Relaxed structures: RuIr3

In RuIr3, a fraction x of the Ru atoms was replaced by Fe. Every composition used one cell of 8 atoms with 2 of these sites, and the atoms and the lattice relaxed.

RuIr3 (Fmmm), relaxed in PBEsol (our DFT code):
{"group": "Fmmm", "cell": {"a": 5.389, "b": 5.391, "c": 7.633}, "sites": [["Ir", "4b", 0, 0, 0.5], ["Ir", "8f", 0.25, 0.25, 0.25], ["Ru", "4a", 0, 0, 0]]}

RuIr3 (Fmmm), relaxed in mBEEF (VASP):
{"group": "Fmmm", "cell": {"a": 5.338, "b": 5.343, "c": 7.567}, "sites": [["Ir", "4b", 0, 0, 0.5], ["Ir", "8f", 0.25, 0.25, 0.25], ["Ru", "4a", 0, 0, 0]]}

FeRuIr6 (Cmmm), spin-polarized, not the ground state, relaxed in mBEEF (VASP) (doubtful):
{"group": "Cmmm", "cell": {"a": 5.34, "b": 7.509, "c": 5.34}, "sites": [["Fe", "2a", 0, 0, 0], ["Ir", "2b", 0, 0.5, 0], ["Ir", "2d", 0, 0, 0.5], ["Ir", "8m", 0.25, 0.25, 0.2498], ["Ru", "2c", 0, 0.5, 0.5]]}

FeRuIr6 (Cmmm), spin-polarized, not the ground state, relaxed in HSE06 (our DFT code) (doubtful):
{"group": "Cmmm", "cell": {"a": 5.391, "b": 7.585, "c": 5.4}, "sites": [["Fe", "2a", 0, 0, 0], ["Ir", "2b", 0, 0.5, 0], ["Ir", "2d", 0, 0, 0.5], ["Ir", "8m", 0.25, 0.25, 0.2516], ["Ru", "2c", 0, 0.5, 0.5]]}

FeRuIr6 (Cmmm), spin-polarized, not the ground state, relaxed in HISS (our DFT code) (doubtful):
{"group": "Cmmm", "cell": {"a": 5.387, "b": 7.548, "c": 5.391}, "sites": [["Fe", "2a", 0, 0, 0], ["Ir", "2b", 0, 0.5, 0], ["Ir", "2d", 0, 0, 0.5], ["Ir", "8m", 0.25, 0.25, 0.2507], ["Ru", "2c", 0, 0.5, 0.5]]}

FeIr3 (Fmmm), spin-polarized, relaxed in PBEsol (our DFT code):
{"group": "Fmmm", "cell": {"a": 5.336, "b": 5.338, "c": 7.521}, "sites": [["Fe", "4a", 0, 0, 0], ["Ir", "4b", 0, 0, 0.5], ["Ir", "8f", 0.25, 0.25, 0.25]]}

FeIr3 (Fmmm), spin-polarized, relaxed in mBEEF (VASP) (doubtful):
{"group": "Fmmm", "cell": {"a": 5.315, "b": 5.32, "c": 7.495}, "sites": [["Fe", "4a", 0, 0, 0], ["Ir", "4b", 0, 0, 0.5], ["Ir", "8f", 0.25, 0.25, 0.25]]}

FeIr3 (Fmmm), spin-polarized, relaxed in r2SCAN (our DFT code) (doubtful):
{"group": "Fmmm", "cell": {"a": 5.389, "b": 5.393, "c": 7.591}, "sites": [["Fe", "4a", 0, 0, 0], ["Ir", "4b", 0, 0, 0.5], ["Ir", "8f", 0.25, 0.25, 0.25]]}

FeIr3 (Fmmm), spin-polarized, relaxed in HSE06 (our DFT code) (doubtful):
{"group": "Fmmm", "cell": {"a": 5.402, "b": 5.405, "c": 7.544}, "sites": [["Fe", "4a", 0, 0, 0], ["Ir", "4b", 0, 0, 0.5], ["Ir", "8f", 0.25, 0.25, 0.25]]}
